Relaxed structures: Zn12In

One point defect at a time was put into Zn12In: Zn vacancy (site 3 of 3); In-on-Zn antisite (site 3 of 3). The perfect cell has 26 atoms. Its lattice was held, and the atoms relaxed.

Zn12In (C2/m), relaxed in r2SCAN:
{"group": "C2/m", "cell": {"a": 10.276, "b": 8.926, "c": 5.092, "beta": 119.71}, "sites": [["In", "2a", 0, 0, 0], ["Zn", "4e", 0.25, 0.25, 0], ["Zn", "4f", 0.25, 0.25, 0.5], ["Zn", "4g", 0, 0.354, 0], ["Zn", "4h", 0, 0.2249, 0.5], ["Zn", "4i", 0.1468, 0.5, 0.6465], ["Zn", "4i", 0.2246, 0, 0.7239]]}

Zn12In (C2/m), relaxed in PBEsol:
{"group": "C2/m", "cell": {"a": 10.234, "b": 8.894, "c": 5.062, "beta": 119.65}, "sites": [["In", "2a", 0, 0, 0], ["Zn", "4e", 0.25, 0.25, 0], ["Zn", "4f", 0.25, 0.25, 0.5], ["Zn", "4g", 0, 0.3539, 0], ["Zn", "4h", 0, 0.2224, 0.5], ["Zn", "4i", 0.1469, 0.5, 0.6473], ["Zn", "4i", 0.2221, 0, 0.7228]]}

A neutral Zn vacancy (site 3 of 3) in Zn12In (C2/m), 26-atom cell, relaxed in r2SCAN:
25
Lattice="-4.4628 -4.4628 -2.5461 4.4628 -4.4628 -2.5461 -4.4628 -4.4628 7.6382" pbc="T T T"
Zn -2.195 -6.661 -3.782
Zn -1.326 -8.926 -2.546
Zn 0.014 -6.659 -2.539
Zn -1.469 -4.392 -2.306
Zn 1.236 -4.412 -2.054
Zn 2.242 -6.672 -1.299
Zn -2.221 -6.716 -1.247
Zn -3.227 -8.976 -0.492
Zn -4.449 -6.729 -0.007
Zn -0.089 -5.765 0.023
Zn -3.042 -4.463 0
Zn -0.089 -3.161 -0.023
In -0.027 -8.853 0.327
Zn -2.172 -10.899 1.263
Zn -2.247 -6.921 1.302
Zn -1.469 -4.534 2.306
Zn -4.419 -10.242 2.497
Zn -4.419 -7.609 2.595
Zn 0.038 -6.842 2.559
Zn -2.247 -10.93 3.79
Zn -2.172 -6.952 3.829
Zn -2.195 -2.264 3.782
Zn -4.424 -6.546 5.079
Zn -2.267 -4.463 5.092
In -4.49 -4.536 7.312

A neutral Zn vacancy (site 3 of 3) in Zn12In (C2/m), 26-atom cell, relaxed in PBEsol:
25
Lattice="-4.447 -4.447 -2.5311 4.447 -4.447 -2.5311 -4.447 -4.447 7.5932" pbc="T T T"
Zn -2.186 -6.652 -3.767
Zn -1.406 -8.894 -2.531
Zn 0.015 -6.661 -2.527
Zn -1.443 -4.348 -2.375
Zn 1.222 -4.386 -2.154
Zn -2.214 -6.669 -1.242
Zn -3.225 -8.955 -0.377
Zn -4.432 -6.68 -0.004
Zn -0.055 -5.748 0.039
Zn -2.958 -4.447 0
Zn -0.055 -3.146 -0.039
In -0.05 -8.878 0.212
Zn -6.633 -6.689 1.236
Zn -2.214 -2.225 1.242
Zn -2.172 -10.887 1.265
Zn -2.228 -6.923 1.29
Zn -1.443 -4.546 2.375
Zn -4.407 -10.19 2.451
Zn 0.043 -6.937 2.527
Zn -4.407 -7.598 2.611
Zn -2.228 -10.865 3.772
Zn -2.172 -6.901 3.798
In -0.05 -8.91 4.85
Zn -4.404 -6.404 5.066
Zn -2.306 -4.447 5.062

A neutral In-on-Zn antisite (site 3 of 3) in Zn12In (C2/m), 26-atom cell, relaxed in r2SCAN:
26
Lattice="-4.4628 -4.4628 -2.5461 4.4628 -4.4628 -2.5461 -4.4628 -4.4628 7.6382" pbc="T T T"
Zn -0.037 -6.949 -2.553
Zn -2.04 -8.926 -2.546
In -4.309 -4.439 -2.236
Zn -2.266 -6.651 -1.311
Zn -2.257 -2.304 -1.267
Zn -2.273 -11.093 -1.195
Zn -4.5 -6.439 0.007
Zn 0.02 -5.799 -0.039
Zn -2.208 -4.463 0
Zn 0.02 -3.126 0.039
Zn -3.075 -8.826 0.066
Zn -2.257 -6.622 1.267
Zn -2.266 -2.275 1.311
In -4.309 -4.486 2.236
In -1.47 -8.926 2.546
Zn -4.505 -7.62 2.525
Zn -4.505 -10.231 2.567
Zn -0.038 -6.535 2.562
Zn -1.296 -4.331 2.899
Zn -6.807 -6.83 3.85
Zn -2.344 -6.559 3.788
Zn -5.759 -9.057 4.739
Zn -3.075 -9.025 5.026
Zn -4.5 -6.853 5.077
Zn -3.076 -4.463 5.092
Zn -2.273 -6.759 6.288

A neutral In-on-Zn antisite (site 3 of 3) in Zn12In (C2/m), 26-atom cell, relaxed in PBEsol:
26
Lattice="-4.447 -4.447 -2.5311 4.447 -4.447 -2.5311 -4.447 -4.447 7.5932" pbc="T T T"
Zn 1.366 -4.549 -2.577
Zn -2.032 -8.894 -2.531
Zn -0.024 -6.974 -2.538
In -4.336 -4.437 -2.281
Zn -2.244 -6.64 -1.296
Zn -2.246 -2.298 -1.263
Zn -2.254 -11.07 -1.201
Zn -3.081 -8.792 0.046
Zn -4.471 -6.367 0.007
Zn 0.012 -5.774 -0.046
Zn -2.262 -4.447 0
Zn 0.012 -3.12 0.046
Zn -2.246 -6.596 1.263
Zn -2.244 -2.254 1.296
In -4.336 -4.457 2.281
In -1.487 -8.894 2.531
Zn -4.479 -7.594 2.493
Zn -4.479 -10.194 2.569
Zn -0.022 -6.528 2.553
Zn -1.294 -4.315 2.793
Zn -6.756 -6.81 3.821
Zn -2.309 -6.531 3.773
Zn -5.741 -9.026 4.8
Zn -4.469 -6.813 5.04
Zn -3.027 -4.447 5.062
Zn -2.254 -6.718 6.263
